Crystal record: Zr4AsP3Te2Se2 (P1)

Zr4AsP3Te2Se2 was built from Zr2As2TeSe (Imm2) by replacing 75% of the As by P in an ordered pattern.

r2SCAN: meta-GGA DFT, gave the structure
HSE06: hybrid DFT, relaxed for itself
PBEsol: plane-wave DFT, relaxed for itself

Computing times, on virtual CPUs of a shared AMD EPYC server
Method | k-points | One run
r2SCAN | 5×5×5 | 3.8 min on 1 CPU
PBEsol | 5×5×5 | 2.6 min on 1 CPU
HSE06 | 5×5×5 | 2.3 min on 6 CPUs
One run is the wall time to compute the 12-atom cell from scratch, at fixed geometry with those k-points, plus any analysis of its bands, orbitals and charges, which differs between methods.

The formation energy's elemental references include orthorhombic P.

Property | r2SCAN | HSE06 | PBEsol
Formation energy (eV/atom) | −1.119 | −1.140 | −1.066
Volume per atom (Å³) | 20.90 | 20.44 | 20.10
Bulk modulus (GPa) | n/a | n/a | 107
Shear modulus (GPa) | n/a | n/a | 74
Debye temperature from elasticity (K) | n/a | n/a | 408

It has no band gap in r2SCAN. It has none in HSE06 either. The machine-learned potential MACE-MPA-0 disagrees on the shear modulus, giving 46 GPa.

At 0 K, r2SCAN finds no imaginary vibration at the zone centre.

data_Zr4AsP3Te2Se2
_symmetry_space_group_name_H-M 'P1'
_symmetry_Int_Tables_number 1
_cell_length_a 6.345
_cell_length_b 6.346
_cell_length_c 7.349
_cell_angle_alpha 64.46
_cell_angle_beta 81.51
_cell_angle_gamma 69.91
loop_
_atom_site_label
_atom_site_fract_x
_atom_site_fract_y
_atom_site_fract_z
P1 0.1225 0.7463 0.7523
P2 0.6148 0.2386 0.7525
As1 0.8875 0.5105 0.7536
P3 0.3846 0.0083 0.7529
Se1 0.2489 0.1585 0.1805
Se2 0.7486 0.6584 0.1809
Zr1 0.0005 0.0008 0.9925
Zr2 0.4973 0.5046 0.9923
Zr3 0.4974 0.7459 0.5095
Zr4 0.0003 0.2424 0.5094
Te1 0.249 0.5811 0.3348
Te2 0.7485 0.0821 0.3336